Relaxed structures: Ni4Al

Films of Ni4Al were cut with (001) or (100) faces. Each has the bulk's composition, and bare surfaces. Indices refer to the conventional cell of the ordered crystal (Imma). The in-plane lattice was held at the bulk's, and all atoms relaxed.

Ni4Al (Imma), spin-polarized, relaxed in PBEsol:
{"group": "Imma", "cell": {"a": 3.793, "b": 4.855, "c": 11.863}, "sites": [["Al", "4e", 0, 0.25, 0.3951], ["Ni", "4a", 0, 0, 0], ["Ni", "4e", 0, 0.25, 0.606], ["Ni", "8h", 0, 0.0051, 0.803]]}

The (001) surface of Ni4Al (Imma), 11.9 Å film, spin-polarized, relaxed in PBEsol:
20
Lattice="4.8545 0 0 0 3.7927 0 0 0 23.6056" pbc="T T F"
Ni 2.43 1.896 6.545
Ni 4.851 1.896 6.545
Ni 1.214 0 7.581
Al 3.641 0 7.609
Ni 0.004 1.896 8.837
Ni 2.423 1.896 8.837
Al 1.214 0 10.082
Ni 3.641 0 10.104
Ni 2.45 1.896 11.171
Ni 4.832 1.896 11.171
Ni 2.45 0 12.435
Ni 4.832 0 12.435
Al 1.214 1.896 13.524
Ni 3.641 1.896 13.501
Ni 0.004 0 14.769
Ni 2.423 0 14.769
Ni 1.214 1.896 16.025
Al 3.641 1.896 15.996
Ni 2.43 0 17.061
Ni 4.851 0 17.061

The (100) surface of Ni4Al (Imma), 7.6 Å film, spin-polarized, relaxed in PBEsol:
40
Lattice="11.863 0 0 0 4.8545 0 0 0 18.6891" pbc="T T F"
Ni 3.548 0.008 6.435
Ni 3.548 2.419 6.435
Ni 8.315 2.435 6.435
Ni 8.315 4.846 6.435
Al 10.592 1.214 6.547
Al 1.271 3.641 6.547
Ni 1.196 1.214 6.63
Ni 10.667 3.641 6.63
Ni 5.931 0 6.702
Ni 5.931 2.427 6.702
Ni 2.359 0.031 8.378
Ni 4.625 1.214 8.37
Al 7.241 1.214 8.412
Ni 2.359 2.397 8.378
Ni 9.504 2.458 8.378
Al 4.622 3.641 8.412
Ni 7.238 3.641 8.37
Ni 9.504 4.824 8.378
Ni 0 0 8.46
Ni 0 2.427 8.46
Ni 5.931 0 10.229
Ni 5.931 2.427 10.229
Ni 3.573 0.031 10.311
Ni 1.306 1.214 10.319
Al 10.554 1.214 10.278
Ni 3.573 2.397 10.311
Ni 8.29 2.458 10.311
Al 1.309 3.641 10.278
Ni 10.557 3.641 10.319
Ni 8.29 4.824 10.311
Ni 0 0 11.987
Ni 0 2.427 11.987
Ni 4.736 1.214 12.059
Al 7.203 1.214 12.142
Al 4.66 3.641 12.142
Ni 7.127 3.641 12.059
Ni 2.384 0.008 12.254
Ni 2.384 2.419 12.254
Ni 9.479 2.435 12.254
Ni 9.479 4.846 12.254

The (100) surface of Ni4Al (Imma), 7.6 Å film, spin-polarized, relaxed in r2SCAN (doubtful):
40
Lattice="11.9038 0 0 0 4.8848 0 0 0 18.6891" pbc="T T F"
Ni 8.371 0.007 6.413
Ni 3.533 2.449 6.413
Ni 8.371 2.436 6.413
Ni 3.533 4.878 6.413
Al 10.656 1.221 6.548
Al 1.247 3.664 6.548
Ni 1.246 1.221 6.627
Ni 10.658 3.664 6.627
Ni 5.952 0 6.691
Ni 5.952 2.442 6.691
Ni 0 0 8.448
Ni 2.374 0.032 8.376
Ni 4.651 1.221 8.352
Al 7.264 1.221 8.415
Ni 0 2.442 8.448
Ni 2.374 2.41 8.376
Ni 9.53 2.475 8.376
Al 4.64 3.664 8.415
Ni 7.252 3.664 8.352
Ni 9.53 4.853 8.376
Ni 5.952 0 10.241
Ni 5.952 2.442 10.241
Ni 3.578 0.032 10.313
Ni 1.301 1.221 10.337
Al 10.592 1.221 10.274
Ni 3.578 2.41 10.313
Ni 8.326 2.475 10.313
Al 1.312 3.664 10.274
Ni 10.603 3.664 10.337
Ni 8.326 4.853 10.313
Ni 0 0 11.999
Ni 0 2.442 11.999
Ni 4.706 1.221 12.062
Al 7.199 1.221 12.141
Al 4.704 3.664 12.141
Ni 7.198 3.664 12.062
Ni 9.485 0.007 12.276
Ni 2.419 2.449 12.276
Ni 9.485 2.436 12.276
Ni 2.419 4.878 12.276
